Relaxed structures: Ta2V3CN4

Films of Ta2V3CN4 with (110) faces were cut to different thicknesses. Each has the bulk's composition, and bare surfaces. Indices refer to the conventional cell of the ordered crystal (I4/mmm). The in-plane lattice was held at the bulk's, and all atoms relaxed.

Ta2V3CN4 (I4/mmm), relaxed in PBEsol:
{"group": "I4/mmm", "cell": {"a": 2.979, "c": 21.314}, "sites": [["C", "2a", 0, 0, 0], ["N", "4e", 0, 0, 0.191], ["N", "4e", 0, 0, 0.4017], ["Ta", "4e", 0, 0, 0.2989], ["V", "2b", 0, 0, 0.5], ["V", "4e", 0, 0, 0.0893]]}

The (110) surface of Ta2V3CN4 (I4/mmm), 4.2 Å film, relaxed in PBEsol:
20
Lattice="10.8633 0.006 0 -0.8189 4.1318 0 0 0 15.1081" pbc="T T F"
N 1.999 0.396 6.429
N 6.304 1.249 6.376
N 3.741 2.888 6.376
N 8.045 3.742 6.429
C -0.409 2.066 6.46
V 0 0 6.622
Ta 4.051 0.803 6.599
Ta 5.993 3.335 6.599
V 8.511 1.687 6.679
V 1.534 2.451 6.679
V 1.943 0.385 8.43
V 8.101 3.753 8.43
Ta 6.403 1.269 8.509
V -0.409 2.066 8.486
Ta 3.642 2.869 8.509
C 0 0 8.648
N 4.15 0.823 8.733
N 8.455 1.676 8.679
N 1.59 2.462 8.679
N 5.894 3.315 8.733

The (110) surface of Ta2V3CN4 (I4/mmm), 6.3 Å film, relaxed in PBEsol:
30
Lattice="10.8633 0.006 0 -0.8189 4.1318 0 0 0 17.2162" pbc="T T F"
N 6.347 1.258 6.317
N 3.697 2.88 6.317
N 2.034 0.403 6.496
C -0.409 2.066 6.464
N 8.011 3.735 6.496
Ta 4.171 0.827 6.63
Ta 5.874 3.311 6.63
V 0 0 6.701
V 8.542 1.693 6.697
V 1.502 2.445 6.697
C 0 0 8.608
V 1.894 0.375 8.608
N 3.834 0.76 8.608
Ta 6.268 1.242 8.608
N 8.39 1.663 8.608
V -0.409 2.066 8.608
N 1.655 2.475 8.608
Ta 3.776 2.895 8.608
N 6.21 3.378 8.608
V 8.15 3.762 8.608
V 0 0 10.515
V 8.542 1.693 10.519
V 1.502 2.445 10.519
Ta 4.171 0.827 10.586
Ta 5.874 3.311 10.586
N 2.034 0.403 10.72
N 8.011 3.735 10.72
C -0.409 2.066 10.752
N 6.347 1.258 10.899
N 3.697 2.88 10.899

The (110) surface of Ta2V3CN4 (I4/mmm), 8.4 Å film, relaxed in PBEsol:
40
Lattice="10.8633 0.006 0 -0.8189 4.1318 0 0 0 19.3243" pbc="T T F"
N 6.274 1.243 6.29
N 3.771 2.894 6.29
N 1.964 0.389 6.378
N 8.08 3.748 6.378
C -0.409 2.066 6.519
Ta 3.987 0.79 6.556
Ta 6.058 3.348 6.556
V 0 0 6.675
V 8.552 1.695 6.71
V 1.492 2.443 6.71
V 2.072 0.411 8.486
Ta 6.44 1.276 8.495
Ta 3.605 2.861 8.495
V 7.972 3.727 8.486
C 0 0 8.592
N 4.22 0.836 8.63
V -0.409 2.066 8.649
N 5.824 3.301 8.63
N 8.479 1.68 8.67
N 1.566 2.457 8.67
V 0 0 10.675
N 1.975 0.391 10.654
N 6.234 1.235 10.694
C -0.409 2.066 10.732
N 3.811 2.902 10.694
N 8.069 3.746 10.654
Ta 4.014 0.796 10.829
V 8.382 1.661 10.838
V 1.663 2.477 10.838
Ta 6.03 3.342 10.829
V 1.902 0.377 12.614
V -0.409 2.066 12.65
V 8.143 3.761 12.614
C 0 0 12.805
Ta 6.467 1.282 12.768
Ta 3.577 2.856 12.768
N 8.49 1.683 12.947
N 1.555 2.455 12.947
N 4.18 0.828 13.034
N 5.864 3.309 13.034
